Relaxed structures: Cu2Se

In Cu2Se, every Se atom was replaced by S or Te. Each began in the structure of Cu2Se, and the atoms and the lattice relaxed within its symmetry.

Cu2Se (F-43m), unstable to distortion according to a learned potential, relaxed in PBE (GPAW):
{"group": "F-43m", "cell": {"a": 5.818}, "sites": [["Cu", "4b", 0, 0, 0.5], ["Cu", "4c", 0.25, 0.25, 0.25], ["Se", "4a", 0, 0, 0]]}

Cu2S (F-43m), unstable to distortion according to a learned potential, relaxed in PBE (GPAW):
{"group": "F-43m", "cell": {"a": 5.636}, "sites": [["Cu", "4b", 0, 0, 0.5], ["Cu", "4c", 0.25, 0.25, 0.25], ["S", "4a", 0, 0, 0]]}

Cu2Te (F-43m), unstable to distortion according to a learned potential, relaxed in PBE (GPAW):
{"group": "F-43m", "cell": {"a": 6.068}, "sites": [["Cu", "4b", 0, 0, 0.5], ["Cu", "4c", 0.25, 0.25, 0.25], ["Te", "4a", 0, 0, 0]]}

Cu2S (F-43m), held on the lattice of Cu2Se, relaxed in PBE (GPAW):
{"group": "F-43m", "cell": {"a": 5.818}, "sites": [["Cu", "4b", 0, 0, 0.5], ["Cu", "4c", 0.25, 0.25, 0.25], ["S", "4a", 0, 0, 0]]}
